Relaxed structures: Ti3MoSi4

In strained Ti3MoSi4, one Mo atom in 4 was replaced by Fe or Nb. All runs used one cell of 32 atoms, in which the atoms and the lattice normal to the strained plane relaxed.

Fe substituting for Mo in Ti3MoSi4 (Pmmm), under -1.5% of biaxial strain in the (010) plane (on the ordered crystal's own axes), 1 in 4, spin-polarized, relaxed in PBEsol:
{"group": "Fmmm", "cell": {"a": 8.667, "b": 13.758, "c": 14.799}, "sites": [["Fe", "4b", 0, 0, 0.5], ["Mo", "4a", 0, 0, 0], ["Mo", "8h", 0, 0.2468, 0], ["Si", "16j", 0.25, 0.25, 0.1239], ["Si", "16m", 0, 0.1194, 0.3774], ["Si", "16m", 0, 0.1257, 0.1255], ["Si", "16n", 0.2494, 0, 0.1244], ["Ti", "8c", 0, 0.25, 0.25], ["Ti", "8i", 0, 0, 0.2464], ["Ti", "16k", 0.25, 0.1246, 0.25], ["Ti", "16o", 0.2428, 0.1241, 0.5]]}

Nb substituting for Mo in Ti3MoSi4 (Pmmm), under -1.5% of biaxial strain in the (010) plane (on the ordered crystal's own axes), 1 in 4, relaxed in PBEsol:
{"group": "Fmmm", "cell": {"a": 8.823, "b": 13.758, "c": 14.799}, "sites": [["Mo", "4a", 0, 0, 0], ["Mo", "8h", 0, 0.2485, 0], ["Nb", "4b", 0, 0, 0.5], ["Si", "16j", 0.25, 0.25, 0.1253], ["Si", "16m", 0, 0.1242, 0.1265], ["Si", "16m", 0, 0.1276, 0.3737], ["Si", "16n", 0.2466, 0, 0.1248], ["Ti", "8c", 0, 0.25, 0.25], ["Ti", "8i", 0, 0, 0.2525], ["Ti", "16k", 0.25, 0.125, 0.25], ["Ti", "16o", 0.2492, 0.1257, 0]]}
